Relaxed structures: Cd3ZnTe4

In Cd3ZnTe4, a fraction x of the Te atoms was replaced by Se. Every composition used one cell of 8 atoms with 4 of these sites, and the atoms and the lattice relaxed.

Cd3ZnTe4 (Amm2), relaxed in AM05 (SIESTA):
{"group": "Amm2", "cell": {"a": 4.51, "b": 9.042, "c": 12.813}, "sites": [["Cd", "2a", 0, 0, 0.4986], ["Cd", "4e", 0.5, 0.2465, 0.25], ["Te", "2b", 0.5, 0, 0.1147], ["Te", "2b", 0.5, 0, 0.6257], ["Te", "4d", 0, 0.2397, 0.8803], ["Zn", "2a", 0, 0, 0.0005]]}

Cd3ZnTe3Se (Amm2), relaxed in AM05 (SIESTA):
{"group": "Amm2", "cell": {"a": 4.44, "b": 8.901, "c": 12.593}, "sites": [["Cd", "2a", 0, 0, 0.5084], ["Cd", "4e", 0.5, 0.2421, 0.7453], ["Se", "2b", 0.5, 0, 0.624], ["Te", "2b", 0.5, 0, 0.1159], ["Te", "4d", 0, 0.2417, 0.8805], ["Zn", "2a", 0, 0, 0.0001]]}

Cd3ZnTe2Se2 (Amm2), relaxed in AM05 (SIESTA):
{"group": "Amm2", "cell": {"a": 4.352, "b": 8.8, "c": 12.346}, "sites": [["Cd", "2a", 0, 0, 0.5093], ["Cd", "4e", 0.5, 0.2444, 0.2402], ["Se", "2b", 0.5, 0, 0.1125], ["Se", "2b", 0.5, 0, 0.6283], ["Te", "4d", 0, 0.2413, 0.8812], ["Zn", "2a", 0, 0, 0.0073]]}

Cd3ZnTeSe3 (Amm2), relaxed in PBEsol (VASP):
{"group": "Amm2", "cell": {"a": 4.309, "b": 8.574, "c": 12.176}, "sites": [["Cd", "2a", 0, 0, 0.4993], ["Cd", "4e", 0.5, 0.2426, 0.7547], ["Se", "2b", 0.5, 0, 0.6233], ["Se", "4d", 0, 0.2393, 0.8805], ["Te", "2b", 0.5, 0, 0.1151], ["Zn", "2a", 0, 0, 0.9919]]}

Cd3ZnTeSe3 (Amm2), relaxed in AM05 (SIESTA):
{"group": "Amm2", "cell": {"a": 4.313, "b": 8.573, "c": 12.172}, "sites": [["Cd", "2a", 0, 0, 0.4992], ["Cd", "4e", 0.5, 0.2417, 0.7549], ["Se", "2b", 0.5, 0, 0.6229], ["Se", "4d", 0, 0.2395, 0.8805], ["Te", "2b", 0.5, 0, 0.1154], ["Zn", "2a", 0, 0, 0.9918]]}

Cd3ZnSe4 (Amm2), relaxed in AM05 (SIESTA):
{"group": "Amm2", "cell": {"a": 4.219, "b": 8.454, "c": 11.963}, "sites": [["Cd", "2a", 0, 0, 0.4984], ["Cd", "4e", 0.5, 0.2467, 0.25], ["Se", "2b", 0.5, 0, 0.1133], ["Se", "2b", 0.5, 0, 0.6254], ["Se", "4d", 0, 0.2382, 0.8812], ["Zn", "2a", 0, 0, 0.0006]]}
